Trigonal GaGeBi from first principles

This crystal was modelled from GaGeSb (R-3m) by replacing Sb by Bi.

Method
Structure relaxed by r2SCAN in our DFT code. Relaxed separately: PBEsol (our DFT code), the machine-learned potential MACE-MPA-0 and optPBE-vdW (VASP).

Computing times, on virtual CPUs of a shared AMD EPYC server
Method | k-points | One run
r2SCAN (our DFT code) | 11×11×11 | 1.8 min on 1 CPU
PBEsol (our DFT code) | 11×11×11 | 83 s on 1 CPU
optPBE-vdW (VASP) | 11×11×11 | not given
r2SCAN+SOC (our DFT code) | 11×11×11 | 66 s on 4 CPUs
HSE06 (our DFT code) | 9×9×9 | 35 s on 16 CPUs
MACE-MPA-0 | n/a | under 1 s on 1 CPU
One run is the wall time to compute the 6-atom cell from scratch, at fixed geometry with those k-points, plus any analysis of its bands, orbitals and charges, which differs between methods.

optPBE-vdW is a nonlocal van der Waals functional whose exchange was fitted to molecular dimers. The density of states is a broadened average over interpolated bands, and can be 20% or more from the value at the Fermi level itself.

Structure
data_GaGeBi
_symmetry_space_group_name_H-M 'R-3m'
_symmetry_Int_Tables_number 166
_cell_length_a 4.325
_cell_length_b 4.325
_cell_length_c 32.205
_cell_angle_alpha 90
_cell_angle_beta 90
_cell_angle_gamma 120
loop_
_atom_site_label
_atom_site_fract_x
_atom_site_fract_y
_atom_site_fract_z
Ga1 0 0 0.038
Ge1 0 0 0.1772
Bi1 0 0 0.263

Stability
At 0 K, r2SCAN finds no imaginary vibration at the zone centre. In r2SCAN it is unstable against its elements.

Properties
Property | r2SCAN | PBEsol | MACE-MPA-0 | optPBE-vdW
Formation energy (eV/atom) | 0.100 | 0.135 | 0.103 | 0.102
Volume per atom (Å³) | 28.99 | 28.71 | 29.78 | 30.63
Bulk modulus (GPa) | n/a | 47 | 41 | n/a
Density of states at E_F (states/eV per atom) | 0.14 | 0.18 | n/a | 0.19
Shear modulus (GPa) | n/a | 21 | 13 | n/a
Debye temperature from elasticity (K) | n/a | 191 | 151 | n/a
Highest phonon at Γ (cm⁻¹) | 241 | 236 | 214 | n/a

It has no band gap in r2SCAN, and the states at the Fermi level are mainly Bi p and Ge p. It has none in HSE06 either.